Relaxed structures: InGaSe2

In a sheet of InGaSe2, every Se atom was replaced by S or Te. Each began in the structure of InGaSe2, and the atoms and the in-plane lattice relaxed within its symmetry.

A sheet of InGaSe2, relaxed in LDA (VASP):
8
Lattice="0 -6.6353 0 3.813 0 0 0 0 18.1334" pbc="T T F"
Se 0 -2.162 6.529
Se 1.907 -5.577 6.561
Ga 0 -0.02 7.658
In 1.907 -3.308 7.897
In 0 -6.625 10.236
Ga 1.907 -3.338 10.475
Se 1.907 -5.48 11.604
Se 0 -2.26 11.573

A sheet of InGaSe2, relaxed in r2SCAN (GPAW):
8
Lattice="0 -6.7524 0 3.8809 0 0 0 0 18.1334" pbc="T T F"
Se 0 -2.196 6.519
Se 1.94 -5.68 6.552
Ga 0 -0.021 7.647
In 1.94 -3.365 7.87
In 0 -6.742 10.263
Ga 1.94 -3.397 10.486
Se 1.94 -5.572 11.615
Se 0 -2.304 11.581

A sheet of InGaSe2, relaxed in PBE+D3 (CP2K):
8
Lattice="0 -6.8243 0 3.913 0 0 0 0 18.1334" pbc="T T F"
Se 1.956 -5.742 6.533
Se 0 -2.214 6.487
Ga 0 -0.028 7.646
In 1.956 -3.399 7.857
In 0 -6.811 10.276
Ga 1.956 -3.44 10.488
Se 1.956 -5.626 11.647
Se 0 -2.329 11.6

A sheet of InGaS2, relaxed in PBE (GPAW):
8
Lattice="0 -6.5404 0 3.757 0 0 0 0 17.9173" pbc="T T F"
S 1.879 -5.506 6.504
S 0 -2.123 6.468
Ga 0 -0.021 7.527
In 1.879 -3.259 7.74
In 0 -6.529 10.177
Ga 1.879 -3.291 10.391
S 1.879 -5.393 11.449
S 0 -2.236 11.413

A sheet of InGaS2, relaxed in LDA (VASP):
8
Lattice="0 -6.3512 0 3.6446 0 0 0 0 17.9173" pbc="T T F"
S 1.822 -5.342 6.538
S 0 -2.064 6.504
Ga 0 -0.023 7.533
In 1.822 -3.164 7.799
In 0 -6.34 10.118
Ga 1.822 -3.198 10.385
S 1.822 -5.24 11.414
S 0 -2.167 11.379

A sheet of InGaTe2, relaxed in PBE (GPAW):
8
Lattice="0 -7.3564 0 4.2341 0 0 0 0 18.5467" pbc="T T F"
Te 2.117 -6.185 6.631
Te 0 -2.397 6.599
Ga 0 -0.017 7.859
In 2.117 -3.671 8.045
In 0 -7.349 10.502
Ga 2.117 -3.695 10.688
Te 2.117 -6.075 11.948
Te 0 -2.507 11.916

A sheet of InGaTe2, relaxed in LDA (VASP):
8
Lattice="0 -7.1492 0 4.1148 0 0 0 0 18.5467" pbc="T T F"
Te 0 -2.337 6.643
Te 2.057 -6.003 6.67
Ga 0 -0.016 7.877
In 2.057 -3.567 8.098
In 0 -7.142 10.449
Ga 2.057 -3.591 10.67
Te 2.057 -5.912 11.904
Te 0 -2.429 11.877

A sheet of InGaTe2, relaxed in r2SCAN (GPAW):
8
Lattice="0 -7.2759 0 4.1859 0 0 0 0 18.5467" pbc="T T F"
Te 0 -2.373 6.63
Te 2.093 -6.114 6.659
Ga 0 -0.018 7.863
In 2.093 -3.63 8.075
In 0 -7.268 10.472
Ga 2.093 -3.656 10.684
Te 2.093 -6.011 11.917
Te 0 -2.476 11.888

A sheet of InGaTe2, relaxed in PBE+D3 (CP2K):
8
Lattice="0 -7.3646 0 4.2299 0 0 0 0 18.5467" pbc="T T F"
Te 2.115 -6.196 6.646
Te 0 -2.391 6.597
Ga 0 -0.023 7.883
In 2.115 -3.673 8.044
In 0 -7.355 10.503
Ga 2.115 -3.706 10.664
Te 2.115 -6.074 11.95
Te 0 -2.513 11.901

A sheet of InGaS2, held on the lattice of InGaSe2, relaxed in PBE (GPAW):
8
Lattice="0 -6.8352 0 3.9297 0 0 0 0 18.1334" pbc="T T F"
S 1.965 -5.78 6.711
S 0 -2.192 6.657
Ga 0 -0.024 7.674
In 1.965 -3.404 7.803
In 0 -6.822 10.33
Ga 1.965 -3.441 10.459
S 0 -2.363 11.422
S 1.965 -5.609 11.476

A sheet of InGaS2, held on the lattice of InGaSe2, relaxed in LDA (VASP):
8
Lattice="0 -6.6303 0 3.8117 0 0 0 0 18.1334" pbc="T T F"
S 1.906 -5.61 6.743
S 0 -2.123 6.688
Ga 0 -0.025 7.689
In 1.906 -3.302 7.855
In 0 -6.617 10.278
Ga 1.906 -3.34 10.444
S 1.906 -5.438 11.446
S 0 -2.295 11.39
